Crystal record: BaCaLuAsO6 (F-43m)

BaCaLuAsO6 was modelled from BaCaYSbO6 (F-43m) by replacing Sb by Nb, then replacing Nb by As, then replacing Y by Lu.

Method
Structure relaxed by PBE in the program VASP. Also run on that structure: the hybrid HSE06@PBE (GPAW) and r2SCAN (VASP). Relaxed separately: the machine-learned potential MACE-MPA-0.

Computing times, on virtual CPUs of a shared server
Method | k-points | One run
PBE (VASP) | 5×5×5 | not given
r2SCAN (VASP) | 5×5×5 | not given
HSE06@PBE (GPAW) | 3×3×3 | 1.7 min on 4 CPUs
MACE-MPA-0 | n/a | under 1 s on 1 CPU
One run is the wall time to compute the 10-atom cell from scratch, at fixed geometry with those k-points, plus any analysis of its bands, orbitals and charges, which differs between methods.

A machine-learned potential finds that this structure, once disturbed, distorts and gains at least 11 meV per atom. PBE (VASP): With the Lu_3 pseudopotential, Lu's bonds to O and F come out up to about 1% shorter than in all-electron runs with the same functional, and volumes up to 4% smaller.

Properties
Property | Method and value
Band gap (eV) | PBE gives 3.07, HSE06@PBE gives 4.84, r2SCAN gives 3.71
Formation energy (eV/atom) | PBE gives −2.569, MACE-MPA-0 gives −2.730
Volume per atom (Å³) | PBE gives 13.15, MACE-MPA-0 gives 13.14
Harmonic-mean electron mass (m_e) | PBE gives 0.374, r2SCAN gives 0.394
Harmonic-mean hole mass (m_e) | r2SCAN gives 1.31
Highest TO phonon at Γ (cm⁻¹) | PBE gives 756, MACE-MPA-0 gives 748

In PBE the gap is direct; the valence edge is mainly O p; the conduction edge is mainly As s, O p and Lu s.

Stability
At 0 K, PBE finds it unstable, with imaginary vibration at the zone centre (down to 124i cm⁻¹).

Structure
The crystal is cubic, F-43m (No. 216), with a = 8.073 Å. Its sites are O 24f (0, 0, 0.232); Ca 4d (1/4, 1/4, 3/4); Lu 4b (0, 0, 1/2); As 4a (0, 0, 0); Ba 4c (1/4, 1/4, 1/4). Lu has 6 O at 2.17 Å; As has 6 O at 1.87 Å.